Relaxed structures: ZrTaSi2

One point defect at a time was put into ZrTaSi2: Si vacancy; Zr vacancy; H interstitial. The perfect cell has 28 atoms. Its lattice was held, and the atoms relaxed.

A neutral Si vacancy in ZrTaSi2 (R-3m), 28-atom cell, relaxed in r2SCAN (VASP):
{"group": "R3", "cell": {"a": 9.844, "c": 18.224}, "sites": [["Si", "3a", 0, 0, 0.256], ["Si", "9b", 0.0471, 0.8083, 0.9213], ["Si", "9b", 0.0473, 0.8091, 0.4119], ["Si", "9b", 0.142, 0.4304, 0.2545], ["Si", "9b", 0.1444, 0.4279, 0.7457], ["Ta", "3a", 0, 0, 0.9993], ["Ta", "9b", 0.047, 0.8015, 0.6644], ["Ta", "9b", 0.1374, 0.4264, 0.0011], ["Zr", "3a", 0, 0, 0.5008], ["Zr", "9b", 0.0468, 0.8084, 0.166], ["Zr", "9b", 0.1399, 0.426, 0.5012]]}

A neutral Si vacancy in ZrTaSi2 (R-3m), 28-atom cell, relaxed in PBE (ABINIT):
{"group": "R3", "cell": {"a": 9.864, "c": 18.213}, "sites": [["Si", "3a", 0, 0, 0.2557], ["Si", "9b", 0.0464, 0.8073, 0.9213], ["Si", "9b", 0.0474, 0.8091, 0.4122], ["Si", "9b", 0.1416, 0.43, 0.254], ["Si", "9b", 0.1444, 0.4281, 0.7459], ["Ta", "3a", 0, 0, 0.9992], ["Ta", "9b", 0.0467, 0.8037, 0.6649], ["Ta", "9b", 0.138, 0.4266, 0.0011], ["Zr", "3a", 0, 0, 0.5007], ["Zr", "9b", 0.0471, 0.8087, 0.1661], ["Zr", "9b", 0.1408, 0.4274, 0.5008]]}

A neutral Zr vacancy in ZrTaSi2 (R-3m), 28-atom cell, relaxed in r2SCAN (VASP):
{"group": "R-3", "cell": {"a": 9.844, "c": 18.224}, "sites": [["Si", "6c", 0, 0, 0.2549], ["Si", "18f", 0.0419, 0.8229, 0.4141], ["Si", "18f", 0.0475, 0.8103, 0.9207], ["Ta", "3a", 0, 0, 0], ["Ta", "18f", 0.0469, 0.8058, 0.6682], ["Zr", "18f", 0.0488, 0.8088, 0.1676]]}

A neutral Zr vacancy in ZrTaSi2 (R-3m), 28-atom cell, relaxed in PBE (ABINIT):
{"group": "R-3", "cell": {"a": 9.864, "c": 18.213}, "sites": [["Si", "6c", 0, 0, 0.2557], ["Si", "18f", 0.039, 0.8265, 0.4151], ["Si", "18f", 0.0488, 0.8117, 0.9201], ["Ta", "3a", 0, 0, 0], ["Ta", "18f", 0.045, 0.8018, 0.6688], ["Zr", "18f", 0.05, 0.8096, 0.1683]]}

A neutral H interstitial in ZrTaSi2 (R-3m), 28-atom cell, relaxed in r2SCAN (VASP):
{"group": "R3", "cell": {"a": 9.844, "c": 18.224}, "sites": [["H", "3a", 0, 0, 0.8017], ["Si", "3a", 0, 0, 0.2521], ["Si", "3a", 0, 0, 0.7052], ["Si", "9b", 0.0412, 0.8119, 0.408], ["Si", "9b", 0.0591, 0.8246, 0.9119], ["Si", "9b", 0.1448, 0.4306, 0.7433], ["Si", "9b", 0.146, 0.4374, 0.2555], ["Ta", "3a", 0, 0, 0.9954], ["Ta", "9b", 0.0516, 0.7799, 0.6606], ["Ta", "9b", 0.1381, 0.4254, 0.996], ["Zr", "3a", 0, 0, 0.4975], ["Zr", "9b", 0.0488, 0.8091, 0.1646], ["Zr", "9b", 0.1503, 0.4284, 0.4904]]}

A neutral H interstitial in ZrTaSi2 (R-3m), 28-atom cell, relaxed in PBE (ABINIT):
{"group": "R3", "cell": {"a": 9.864, "c": 18.213}, "sites": [["H", "3a", 0, 0, 0.8087], ["Si", "3a", 0, 0, 0.257], ["Si", "3a", 0, 0, 0.7112], ["Si", "9b", 0.0407, 0.8122, 0.413], ["Si", "9b", 0.0595, 0.8254, 0.9163], ["Si", "9b", 0.1449, 0.4309, 0.7486], ["Si", "9b", 0.1461, 0.4378, 0.2601], ["Ta", "3a", 0, 0, 0.0006], ["Ta", "9b", 0.0518, 0.7798, 0.6655], ["Ta", "9b", 0.1375, 0.4248, 0.0007], ["Zr", "3a", 0, 0, 0.5025], ["Zr", "9b", 0.049, 0.8091, 0.1697], ["Zr", "9b", 0.1506, 0.4282, 0.4947]]}
